Relaxed structures: SnCl4

Superlattices of SnCl4 and HfCl4 were built with (001) interfaces. Each has n planes of Sn and then n of Hf, and n was varied. Each stands free: its atoms and lattice relaxed, so the two kinds of layer share one in-plane lattice. The two pure crystals are given unstrained, in the same structure.

HfSnCl8 (P2), 1 + 1 superlattice, relaxed in r2SCAN+D3(BJ) (VASP):
{"group": "P2", "cell": {"a": 6.167, "b": 7.288, "c": 6.295, "beta": 108.52}, "sites": [["Cl", "2e", 0.2244, 0.366, 0.2587], ["Cl", "2e", 0.2448, 0.8909, 0.2282], ["Cl", "2e", 0.2565, 0.1082, 0.7732], ["Cl", "2e", 0.2633, 0.6351, 0.7418], ["Hf", "1a", 0, 0.1651, 0], ["Sn", "1c", 0.5, 0.8347, 0]]}

HfSnCl8 (P2), 1 + 1 superlattice, relaxed in PBE+D3(BJ) (VASP):
{"group": "P2", "cell": {"a": 6.183, "b": 7.366, "c": 6.329, "beta": 108.16}, "sites": [["Cl", "2e", 0.2231, 0.3647, 0.258], ["Cl", "2e", 0.2425, 0.8922, 0.2281], ["Cl", "2e", 0.2566, 0.1079, 0.7732], ["Cl", "2e", 0.2636, 0.6357, 0.7412], ["Hf", "1a", 0, 0.1651, 0], ["Sn", "1c", 0.5, 0.8337, 0]]}

HfSnCl8 (P-1), 2 + 2 superlattice, relaxed in PBE+D3(BJ) (VASP):
{"group": "P-1", "cell": {"a": 6.335, "b": 7.339, "c": 11.988, "alpha": 89.93, "beta": 78.48, "gamma": 89.95}, "sites": [["Cl", "2i", 0.0147, 0.6404, 0.2421], ["Cl", "2i", 0.0248, 0.89, 0.7535], ["Cl", "2i", 0.2303, 0.6364, 0.5132], ["Cl", "2i", 0.2341, 0.89, 0.9953], ["Cl", "2i", 0.2665, 0.3635, 0.9946], ["Cl", "2i", 0.2697, 0.1079, 0.5024], ["Cl", "2i", 0.48, 0.3696, 0.2621], ["Cl", "2i", 0.486, 0.1078, 0.7458], ["Hf", "2i", 0.3804, 0.8342, 0.6252], ["Sn", "2i", 0.13, 0.1616, 0.876]]}
